Relaxed structures: Y2CdZrO6

In Y2CdZrO6, every Cd atom was replaced by Mg, Zn or Hg. Each began in the structure of Y2CdZrO6, and the atoms and the lattice relaxed within its symmetry.

Y2MgZrO6 (P21/c), held on the lattice of Y2CdZrO6, relaxed in PBE (Quantum ESPRESSO):
{"group": "P2_1/c", "cell": {"a": 9.149, "b": 5.375, "c": 5.753, "beta": 91.2}, "sites": [["Mg", "2c", 0, 0, 0.5], ["O", "4e", 0.0799, 0.7184, 0.287], ["O", "4e", 0.2889, 0.1557, 0.4269], ["O", "4e", 0.41, 0.7115, 0.281], ["Y", "4e", 0.2349, 0.5438, 0.5559], ["Zr", "2d", 0.5, 0, 0.5]]}
